Trigonal Sc4SSe3Te2 from first principles

Sc4SSe3Te2 was modelled from Sb4SSe3Te2 (R3m; itself made from Sb2Te3 by substitution) by replacing Sb by In, then replacing In by Sc.

Method
Structure relaxed by r2SCAN+D3(BJ) in our DFT code. Relaxed separately: the hybrid HSE06+D3(BJ) (our DFT code) and rVV10 (our DFT code).

Computing times, on virtual CPUs of a shared AMD EPYC server
Method | k-points | One run
r2SCAN+D3(BJ) (our DFT code) | 9×9×9 | 2 min on 2 CPUs
rVV10 (our DFT code) | 9×9×9 | 2.5 min on 1 CPU
r2SCAN (our DFT code) | 9×9×9 | 2.3 min on 1 CPU
MS-PBEl (VASP) | 9×9×9 | not given
HISS (our DFT code) | 5×5×5 | 57 s on 6 CPUs
HSE06+D3(BJ) (our DFT code) | 9×9×9 | 2.3 min on 16 CPUs
One run is the wall time to compute the 10-atom cell from scratch, at fixed geometry with those k-points, plus any analysis of its bands, orbitals and charges, which differs between methods.

Spin-orbit coupling is left out of the properties listed below, though the crystal holds Te. The formation energy's elemental references include the S8 molecule. HSE06+D3(BJ) (our DFT code): In tests on layered crystals, this functional made a layer's own lattice about 1% too small, and put the layers about 3% too close.

Properties
Band gap (eV): r2SCAN+D3(BJ) gives 0.82, HSE06+D3(BJ) gives 1.04, rVV10 gives 0.57
Formation energy (eV/atom): r2SCAN+D3(BJ) gives −1.785, HSE06+D3(BJ) gives −1.802, rVV10 gives −1.520
Volume per atom (Å³): r2SCAN+D3(BJ) gives 25.44, HSE06+D3(BJ) gives 24.07, rVV10 gives 26.12
Bulk modulus (GPa): rVV10 gives 36

In r2SCAN+D3(BJ) the gap is indirect; the valence edge is mainly Te p, Sc d and Se p; the conduction edge is mainly Sc d. The hybrid HISS in our DFT code disagrees on the band gap, giving 1.45 eV.

Stability
At 0 K, r2SCAN+D3(BJ) finds no imaginary vibration at the zone centre.

Structure
The crystal is trigonal (R3m). Its primitive cell in extended XYZ format, in Å:
10
Lattice="1.9612 3.3969 0 -1.9612 3.3969 0 0 -2.2646 19.0933" pbc="T T T"
S 0 2.265 3.066
Se 0 2.265 15.827
Se 0 4.529 12.688
Se 0 2.265 9.638
Sc 0 4.529 2.004
Sc 0 4.529 7.924
Sc 0 0 11.392
Sc 0 0 17.104
Te 0 4.529 19.093
Te 0 0 6.276